PbReS2Se2 (P3m1)

This crystal was built from SnMoS2Se2 (P3m1; itself made from SnS2 by substitution) by replacing Mo by Re, then replacing Sn by Pd, then replacing Pd by Pb.

The geometry is from rev-vdW-DF2 (VASP, 500 eV cutoff) under symmetry constraints.

Computing times, on virtual CPUs of a shared server
Method | k-points | One run
rev-vdW-DF2 (VASP) | 11×11×3 | not given
r2SCAN (GPAW) | 11×11×3 | 2.2 min on 6 CPUs
One run is the wall time to compute the 6-atom cell from scratch, at fixed geometry with those k-points, plus any analysis of its bands, orbitals and charges, which differs between methods.

A machine-learned potential finds that this structure, once disturbed, distorts and gains at least 120 meV per atom. The density of states is a broadened average over interpolated bands, and can be 20% or more from the value at the Fermi level itself. The formation energy's elemental references include the S8 molecule.

The crystal is trigonal (P3m1). Its primitive cell in JSON:
{"lattice_angstrom": [[3.6564, 0.0, 0.0], [-1.8282, 3.1665, 0.0], [0.0, 0.0, 11.5906]], "species": ["S", "S", "Se", "Se", "Re", "Pb"], "fractional": [[0.6667, 0.3333, 0.7713], [0.0, 0.0, 0.0183], [0.3333, 0.6667, 0.2476], [0.0, 0.0, 0.4671], [0.6667, 0.3333, 0.1148], [0.3333, 0.6667, 0.6309]]}

Property | rev-vdW-DF2
Formation energy (eV/atom) | 0.005
Volume per atom (Å³) | 22.37
Density of states at E_F (states/eV per atom) | 0.80

It has no band gap in rev-vdW-DF2, and the states at the Fermi level are mainly Re d and Se p.